Relaxed structures: MgCdSSe

Biaxial strain was applied to MgCdSSe in the (10-10) plane. Positive strain is tensile. Indices refer to the conventional cell of the ordered crystal (P3m1). The atoms and the rest of the lattice relaxed, so that the only stress is the imposed one.

MgCdSSe (P3m1), -2.4% biaxial strain in the (10-10) plane, relaxed in vdW-DF-cx (SIESTA):
{"group": "Cm", "cell": {"a": 7.483, "b": 4.107, "c": 6.671, "beta": 90.22}, "sites": [["Cd", "2a", 0.1685, 0.5, 0.4875], ["Mg", "2a", 0.3302, 0, 0.0211], ["S", "2a", 0.1578, 0.5, 0.1085], ["Se", "2a", 0.3435, 0, 0.6329]]}

MgCdSSe (P3m1), -1.2% biaxial strain in the (10-10) plane, relaxed in PBE (VASP):
{"group": "Cm", "cell": {"a": 7.381, "b": 4.159, "c": 6.785, "beta": 90.08}, "sites": [["Cd", "2a", 0.1666, 0.5, 0.4869], ["Mg", "2a", 0.3327, 0, 0.0175], ["S", "2a", 0.1633, 0.5, 0.11], ["Se", "2a", 0.3373, 0, 0.6356]]}

MgCdSSe (P3m1), -1.2% biaxial strain in the (10-10) plane, relaxed in vdW-DF-cx (SIESTA):
{"group": "Cm", "cell": {"a": 7.385, "b": 4.157, "c": 6.753, "beta": 90.12}, "sites": [["Cd", "2a", 0.1677, 0.5, 0.4866], ["Mg", "2a", 0.3316, 0, 0.0188], ["S", "2a", 0.1621, 0.5, 0.1109], ["Se", "2a", 0.3386, 0, 0.6337]]}

MgCdSSe (P3m1), +1.2% biaxial strain in the (10-10) plane, relaxed in PBE (VASP):
{"group": "Cm", "cell": {"a": 7.204, "b": 4.26, "c": 6.95, "beta": 90.08}, "sites": [["Cd", "2a", 0.3332, 0, 0.4852], ["Mg", "2a", 0.1661, 0.5, 0.0143], ["S", "2a", 0.3301, 0, 0.1135], ["Se", "2a", 0.1706, 0.5, 0.6369]]}

MgCdSSe (P3m1), +1.2% biaxial strain in the (10-10) plane, relaxed in vdW-DF-cx (SIESTA):
{"group": "Cm", "cell": {"a": 7.19, "b": 4.258, "c": 6.917, "beta": 90.17}, "sites": [["Cd", "2a", 0.3339, 0, 0.4846], ["Mg", "2a", 0.1653, 0.5, 0.0153], ["S", "2a", 0.329, 0, 0.1149], ["Se", "2a", 0.1718, 0.5, 0.6352]]}

MgCdSSe (P3m1), +2.4% biaxial strain in the (10-10) plane, relaxed in PBE (VASP):
{"group": "Cm", "cell": {"a": 7.119, "b": 4.311, "c": 7.033, "beta": 90.14}, "sites": [["Cd", "2a", 0.3329, 0, 0.4845], ["Mg", "2a", 0.1657, 0.5, 0.0131], ["S", "2a", 0.3271, 0, 0.115], ["Se", "2a", 0.1743, 0.5, 0.6374]]}

MgCdSSe (P3m1), +2.4% biaxial strain in the (10-10) plane, relaxed in vdW-DF-cx (SIESTA):
{"group": "Cm", "cell": {"a": 7.097, "b": 4.309, "c": 6.999, "beta": 90.26}, "sites": [["Cd", "2a", 0.1658, 0.5, 0.5161], ["Mg", "2a", 0.3357, 0, 0.9864], ["S", "2a", 0.1751, 0.5, 0.8833], ["Se", "2a", 0.3234, 0, 0.3642]]}

MgCdSSe (P3m1), +2.4% biaxial strain in the (10-10) plane, other dimensions held, relaxed in PBE (VASP):
{"group": "Cm", "cell": {"a": 7.291, "b": 4.311, "c": 7.033, "beta": 90.0}, "sites": [["Cd", "2a", 0.3332, 0, 0.5139], ["Mg", "2a", 0.1662, 0.5, 0.9862], ["S", "2a", 0.3305, 0, 0.8856], ["Se", "2a", 0.1702, 0.5, 0.3644]]}

MgCdSSe (P3m1), +2.4% biaxial strain in the (10-10) plane, other dimensions held, relaxed in vdW-DF-cx (SIESTA):
{"group": "Cm", "cell": {"a": 7.288, "b": 4.309, "c": 6.999, "beta": 90.0}, "sites": [["Cd", "2a", 0.3335, 0, 0.5144], ["Mg", "2a", 0.166, 0.5, 0.9853], ["S", "2a", 0.3299, 0, 0.884], ["Se", "2a", 0.1706, 0.5, 0.3662]]}
